Relaxed structures: GeSi3

In GeSi3, every Ge atom was replaced by C or Sn. Each began in the structure of GeSi3, and the atoms and the lattice relaxed within its symmetry.

GeSi3 (R3m), relaxed in r2SCAN (our DFT code):
{"group": "R3m", "cell": {"a": 3.885, "c": 38.056}, "sites": [["Ge", "3a", 0, 0, 0.313], ["Ge", "3a", 0, 0, 0.562], ["Si", "3a", 0, 0, 0.063], ["Si", "3a", 0, 0, 0.1251], ["Si", "3a", 0, 0, 0.3762], ["Si", "3a", 0, 0, 0.6249], ["Si", "3a", 0, 0, 0.812], ["Si", "3a", 0, 0, 0.8738]]}

GeSi3 (R3m), relaxed in BLYP (VASP):
{"group": "R3m", "cell": {"a": 3.973, "c": 38.934}, "sites": [["Ge", "3a", 0, 0, 0.3132], ["Ge", "3a", 0, 0, 0.5616], ["Si", "3a", 0, 0, 0.0634], ["Si", "3a", 0, 0, 0.125], ["Si", "3a", 0, 0, 0.3767], ["Si", "3a", 0, 0, 0.6249], ["Si", "3a", 0, 0, 0.8118], ["Si", "3a", 0, 0, 0.8733]]}

GeSi3 (R3m), relaxed in HSE06 (our DFT code):
{"group": "R3m", "cell": {"a": 3.885, "c": 38.061}, "sites": [["Ge", "3a", 0, 0, 0.313], ["Ge", "3a", 0, 0, 0.5619], ["Si", "3a", 0, 0, 0.0631], ["Si", "3a", 0, 0, 0.1251], ["Si", "3a", 0, 0, 0.3763], ["Si", "3a", 0, 0, 0.6249], ["Si", "3a", 0, 0, 0.8119], ["Si", "3a", 0, 0, 0.8737]]}

CSi3 (R3m), relaxed in r2SCAN (our DFT code):
{"group": "R3m", "cell": {"a": 3.418, "c": 34.96}, "sites": [["C", "3a", 0, 0, 0.4301], ["C", "3a", 0, 0, 0.6933], ["Si", "3a", 0, 0, 0.113], ["Si", "3a", 0, 0, 0.1801], ["Si", "3a", 0, 0, 0.376], ["Si", "3a", 0, 0, 0.6389], ["Si", "3a", 0, 0, 0.8762], ["Si", "3a", 0, 0, 0.9424]]}

CSi3 (R3m), relaxed in HSE06 (our DFT code):
{"group": "R3m", "cell": {"a": 3.404, "c": 34.954}, "sites": [["C", "3a", 0, 0, 0.4301], ["C", "3a", 0, 0, 0.6934], ["Si", "3a", 0, 0, 0.1128], ["Si", "3a", 0, 0, 0.1799], ["Si", "3a", 0, 0, 0.3761], ["Si", "3a", 0, 0, 0.6391], ["Si", "3a", 0, 0, 0.8762], ["Si", "3a", 0, 0, 0.9423]]}

SnSi3 (R3m), relaxed in r2SCAN (our DFT code):
{"group": "R3m", "cell": {"a": 4.047, "c": 39.837}, "sites": [["Si", "3a", 0, 0, 0.1313], ["Si", "3a", 0, 0, 0.1902], ["Si", "3a", 0, 0, 0.3754], ["Si", "3a", 0, 0, 0.619], ["Si", "3a", 0, 0, 0.875], ["Si", "3a", 0, 0, 0.9343], ["Sn", "3a", 0, 0, 0.4403], ["Sn", "3a", 0, 0, 0.6844]]}

SnSi3 (R3m), relaxed in BLYP (VASP):
{"group": "R3m", "cell": {"a": 4.15, "c": 40.795}, "sites": [["Si", "3a", 0, 0, 0.1317], ["Si", "3a", 0, 0, 0.1902], ["Si", "3a", 0, 0, 0.3754], ["Si", "3a", 0, 0, 0.6187], ["Si", "3a", 0, 0, 0.8751], ["Si", "3a", 0, 0, 0.934], ["Sn", "3a", 0, 0, 0.4406], ["Sn", "3a", 0, 0, 0.6844]]}

SnSi3 (R3m), relaxed in HSE06 (our DFT code):
{"group": "R3m", "cell": {"a": 4.042, "c": 39.787}, "sites": [["Si", "3a", 0, 0, 0.0657], ["Si", "3a", 0, 0, 0.125], ["Si", "3a", 0, 0, 0.381], ["Si", "3a", 0, 0, 0.6246], ["Si", "3a", 0, 0, 0.8098], ["Si", "3a", 0, 0, 0.8687], ["Sn", "3a", 0, 0, 0.3156], ["Sn", "3a", 0, 0, 0.5597]]}

SnSi3 (R3m), held on the lattice of GeSi3, relaxed in r2SCAN (our DFT code):
{"group": "R3m", "cell": {"a": 3.886, "c": 38.041}, "sites": [["Si", "3a", 0, 0, 0.0653], ["Si", "3a", 0, 0, 0.1251], ["Si", "3a", 0, 0, 0.3819], ["Si", "3a", 0, 0, 0.6246], ["Si", "3a", 0, 0, 0.8087], ["Si", "3a", 0, 0, 0.868], ["Sn", "3a", 0, 0, 0.3165], ["Sn", "3a", 0, 0, 0.5599]]}

SnSi3 (R3m), held on the lattice of GeSi3, relaxed in HSE06 (our DFT code):
{"group": "R3m", "cell": {"a": 3.886, "c": 38.047}, "sites": [["Si", "3a", 0, 0, 0.1318], ["Si", "3a", 0, 0, 0.1911], ["Si", "3a", 0, 0, 0.3754], ["Si", "3a", 0, 0, 0.6184], ["Si", "3a", 0, 0, 0.8749], ["Si", "3a", 0, 0, 0.9347], ["Sn", "3a", 0, 0, 0.4401], ["Sn", "3a", 0, 0, 0.6837]]}
